Relaxed structures: CrVSe2Te2

One point defect at a time was put into CrVSe2Te2: V vacancy; Te-on-Cr antisite. The perfect cell has 24 atoms. Its lattice was held, and the atoms relaxed.

A neutral V vacancy in CrVSe2Te2 (P-6m2), 24-atom cell, relaxed in rev-vdW-DF2 (VASP) (doubtful):
{"group": "P-6m2", "cell": {"a": 6.723, "c": 13.302}, "sites": [["Cr", "1c", "1/3", "2/3", 0], ["Cr", "3j", 0.3336, 0.1668, 0], ["Se", "2g", 0, 0, 0.1146], ["Se", "6n", 0.0001, 0.5001, 0.1148], ["Te", "2h", "1/3", "2/3", 0.3654], ["Te", "6n", 0.3325, 0.1663, 0.3625], ["V", "3k", 0.5012, 0.0024, 0.5]]}

A neutral Te-on-Cr antisite in CrVSe2Te2 (P-6m2), 24-atom cell, spin-polarized, relaxed in rev-vdW-DF2 (VASP):
{"group": "P-6m2", "cell": {"a": 6.723, "c": 13.302}, "sites": [["Cr", "3j", 0.0101, 0.505, 0], ["Se", "2i", "2/3", "1/3", 0.1112], ["Se", "6n", 0.1825, 0.365, 0.1232], ["Te", "1a", 0, 0, 0], ["Te", "2g", 0, 0, 0.3621], ["Te", "6n", 0.5003, 0.0006, 0.3623], ["V", "1f", "2/3", "1/3", 0.5], ["V", "3k", 0.1667, 0.3335, 0.5]]}
